Relaxed structures: Ca3ZnO4

A uniaxial stress strained Ca3ZnO4 along [001]. Positive strain is tensile. Indices refer to the conventional cell of the ordered crystal (Cmmm). On the cubic axes of the simpler crystal in which Ca and Zn aren't told apart, [001] is of the type <110>. The atoms and the rest of the lattice relaxed, so that the only stress is the imposed one.

Ca3ZnO4 (Cmmm), relaxed in r2SCAN (our DFT code):
{"group": "Cmmm", "cell": {"a": 6.557, "b": 9.385, "c": 3.303}, "sites": [["Ca", "2a", 0, 0, 0], ["Ca", "4f", 0.25, 0.25, 0.5], ["O", "4h", 0.2351, 0.5, 0.5], ["O", "4i", 0, 0.2513, 0], ["Zn", "2b", 0, 0.5, 0]]}

Ca3ZnO4 (Cmmm), relaxed in LDA (GPAW):
{"group": "Cmmm", "cell": {"a": 6.446, "b": 9.257, "c": 3.252}, "sites": [["Ca", "2a", 0, 0, 0], ["Ca", "4f", 0.25, 0.25, 0.5], ["O", "4h", 0.2334, 0.5, 0.5], ["O", "4i", 0, 0.2503, 0], ["Zn", "2b", 0, 0.5, 0]]}

Ca3ZnO4 (Cmmm), relaxed in r2SCAN+D3(BJ)-ATM (our DFT code):
{"group": "Cmmm", "cell": {"a": 6.539, "b": 9.346, "c": 3.295}, "sites": [["Ca", "2a", 0, 0, 0], ["Ca", "4f", 0.25, 0.25, 0.5], ["O", "4h", 0.2355, 0.5, 0.5], ["O", "4i", 0, 0.2519, 0], ["Zn", "2b", 0, 0.5, 0]]}

Ca3ZnO4 (Cmmm), relaxed in optB88-vdW (SIESTA):
{"group": "Cmmm", "cell": {"a": 6.586, "b": 9.424, "c": 3.324}, "sites": [["Ca", "2a", 0, 0, 0], ["Ca", "4f", 0.25, 0.25, 0.5], ["O", "4h", 0.2372, 0.5, 0.5], ["O", "4i", 0, 0.2507, 0], ["Zn", "2b", 0, 0.5, 0]]}

Ca3ZnO4 (Cmmm), -0.8% uniaxial strain along [001], relaxed in r2SCAN (our DFT code):
{"group": "Cmmm", "cell": {"a": 6.561, "b": 9.435, "c": 3.277}, "sites": [["Ca", "2a", 0, 0, 0], ["Ca", "4f", 0.25, 0.25, 0.5], ["O", "4h", 0.2329, 0.5, 0.5], ["O", "4i", 0, 0.2489, 0], ["Zn", "2b", 0, 0.5, 0]]}

Ca3ZnO4 (Cmmm), -0.8% uniaxial strain along [001], relaxed in PBEsol (our DFT code):
{"group": "Cmmm", "cell": {"a": 6.519, "b": 9.416, "c": 3.259}, "sites": [["Ca", "2a", 0, 0, 0], ["Ca", "4f", 0.25, 0.25, 0.5], ["O", "4h", 0.2325, 0.5, 0.5], ["O", "4i", 0, 0.2469, 0], ["Zn", "2b", 0, 0.5, 0]]}

Ca3ZnO4 (Cmmm), -0.8% uniaxial strain along [001], relaxed in LDA (GPAW):
{"group": "Cmmm", "cell": {"a": 6.453, "b": 9.302, "c": 3.226}, "sites": [["Ca", "2a", 0, 0, 0], ["Ca", "4f", 0.25, 0.25, 0.5], ["O", "4h", 0.2314, 0.5, 0.5], ["O", "4i", 0, 0.248, 0], ["Zn", "2b", 0, 0.5, 0]]}

Ca3ZnO4 (Cmmm), -0.8% uniaxial strain along [001], relaxed in optB88-vdW (SIESTA):
{"group": "Cmmm", "cell": {"a": 6.592, "b": 9.459, "c": 3.298}, "sites": [["Ca", "2a", 0, 0, 0], ["Ca", "4f", 0.25, 0.25, 0.5], ["O", "4h", 0.2355, 0.5, 0.5], ["O", "4i", 0, 0.2491, 0], ["Zn", "2b", 0, 0.5, 0]]}

Ca3ZnO4 (Cmmm), -1.6% uniaxial strain along [001], relaxed in r2SCAN (our DFT code):
{"group": "Cmmm", "cell": {"a": 6.566, "b": 9.484, "c": 3.251}, "sites": [["Ca", "2a", 0, 0, 0], ["Ca", "4f", 0.25, 0.25, 0.5], ["O", "4h", 0.2309, 0.5, 0.5], ["O", "4i", 0, 0.2467, 0], ["Zn", "2b", 0, 0.5, 0]]}

Ca3ZnO4 (Cmmm), -1.6% uniaxial strain along [001], relaxed in PBEsol (our DFT code):
{"group": "Cmmm", "cell": {"a": 6.526, "b": 9.465, "c": 3.233}, "sites": [["Ca", "2a", 0, 0, 0], ["Ca", "4f", 0.25, 0.25, 0.5], ["O", "4h", 0.2307, 0.5, 0.5], ["O", "4i", 0, 0.2448, 0], ["Zn", "2b", 0, 0.5, 0]]}

Ca3ZnO4 (Cmmm), -1.6% uniaxial strain along [001], relaxed in LDA (GPAW):
{"group": "Cmmm", "cell": {"a": 6.462, "b": 9.346, "c": 3.2}, "sites": [["Ca", "2a", 0, 0, 0], ["Ca", "4f", 0.25, 0.25, 0.5], ["O", "4h", 0.2297, 0.5, 0.5], ["O", "4i", 0, 0.246, 0], ["Zn", "2b", 0, 0.5, 0]]}

Ca3ZnO4 (Cmmm), -1.6% uniaxial strain along [001], relaxed in optB88-vdW (SIESTA):
{"group": "Cmmm", "cell": {"a": 6.601, "b": 9.495, "c": 3.272}, "sites": [["Ca", "2a", 0, 0, 0], ["Ca", "4f", 0.25, 0.25, 0.5], ["O", "4h", 0.2341, 0.5, 0.5], ["O", "4i", 0, 0.2476, 0], ["Zn", "2b", 0, 0.5, 0]]}

Ca3ZnO4 (Cmmm), -2.4% uniaxial strain along [001], relaxed in r2SCAN (our DFT code):
{"group": "Cmmm", "cell": {"a": 6.573, "b": 9.532, "c": 3.224}, "sites": [["Ca", "2a", 0, 0, 0], ["Ca", "4f", 0.25, 0.25, 0.5], ["O", "4h", 0.2292, 0.5, 0.5], ["O", "4i", 0, 0.2445, 0], ["Zn", "2b", 0, 0.5, 0]]}

Ca3ZnO4 (Cmmm), -2.4% uniaxial strain along [001], relaxed in PBEsol (our DFT code):
{"group": "Cmmm", "cell": {"a": 6.534, "b": 9.512, "c": 3.207}, "sites": [["Ca", "2a", 0, 0, 0], ["Ca", "4f", 0.25, 0.25, 0.5], ["O", "4h", 0.2291, 0.5, 0.5], ["O", "4i", 0, 0.2428, 0], ["Zn", "2b", 0, 0.5, 0]]}

Ca3ZnO4 (Cmmm), -2.4% uniaxial strain along [001], relaxed in LDA (GPAW):
{"group": "Cmmm", "cell": {"a": 6.472, "b": 9.388, "c": 3.174}, "sites": [["Ca", "2a", 0, 0, 0], ["Ca", "4f", 0.25, 0.25, 0.5], ["O", "4h", 0.2282, 0.5, 0.5], ["O", "4i", 0, 0.2441, 0], ["Zn", "2b", 0, 0.5, 0]]}

Ca3ZnO4 (Cmmm), -2.4% uniaxial strain along [001], relaxed in r2SCAN+D3(BJ)-ATM (our DFT code):
{"group": "Cmmm", "cell": {"a": 6.559, "b": 9.48, "c": 3.216}, "sites": [["Ca", "2a", 0, 0, 0], ["Ca", "4f", 0.25, 0.25, 0.5], ["O", "4h", 0.2299, 0.5, 0.5], ["O", "4i", 0, 0.2456, 0], ["Zn", "2b", 0, 0.5, 0]]}

Ca3ZnO4 (Cmmm), -2.4% uniaxial strain along [001], relaxed in optB88-vdW (SIESTA):
{"group": "Cmmm", "cell": {"a": 6.608, "b": 9.542, "c": 3.245}, "sites": [["Ca", "2a", 0, 0, 0], ["Ca", "4f", 0.25, 0.25, 0.5], ["O", "4h", 0.2327, 0.5, 0.5], ["O", "4i", 0, 0.2457, 0], ["Zn", "2b", 0, 0.5, 0]]}

Ca3ZnO4 (Cmmm), -2.4% uniaxial strain along [001], other dimensions held, relaxed in r2SCAN (our DFT code):
{"group": "Cmmm", "cell": {"a": 6.558, "b": 9.384, "c": 3.224}, "sites": [["Ca", "2a", 0, 0, 0], ["Ca", "4f", 0.25, 0.25, 0.5], ["O", "4h", 0.232, 0.5, 0.5], ["O", "4i", 0, 0.2484, 0], ["Zn", "2b", 0, 0.5, 0]]}

Ca3ZnO4 (Cmmm), -2.4% uniaxial strain along [001], other dimensions held, relaxed in PBEsol (our DFT code):
{"group": "Cmmm", "cell": {"a": 6.515, "b": 9.367, "c": 3.207}, "sites": [["Ca", "2a", 0, 0, 0], ["Ca", "4f", 0.25, 0.25, 0.5], ["O", "4h", 0.2318, 0.5, 0.5], ["O", "4i", 0, 0.2465, 0], ["Zn", "2b", 0, 0.5, 0]]}

Ca3ZnO4 (Cmmm), -2.4% uniaxial strain along [001], other dimensions held, relaxed in LDA (GPAW):
{"group": "Cmmm", "cell": {"a": 6.446, "b": 9.257, "c": 3.174}, "sites": [["Ca", "2a", 0, 0, 0], ["Ca", "4f", 0.25, 0.25, 0.5], ["O", "4h", 0.2306, 0.5, 0.5], ["O", "4i", 0, 0.2475, 0], ["Zn", "2b", 0, 0.5, 0]]}

Ca3ZnO4 (Cmmm), -2.4% uniaxial strain along [001], other dimensions held, relaxed in optB88-vdW (SIESTA):
{"group": "Cmmm", "cell": {"a": 6.587, "b": 9.421, "c": 3.245}, "sites": [["Ca", "2a", 0, 0, 0], ["Ca", "4f", 0.25, 0.25, 0.5], ["O", "4h", 0.2346, 0.5, 0.5], ["O", "4i", 0, 0.2485, 0], ["Zn", "2b", 0, 0.5, 0]]}
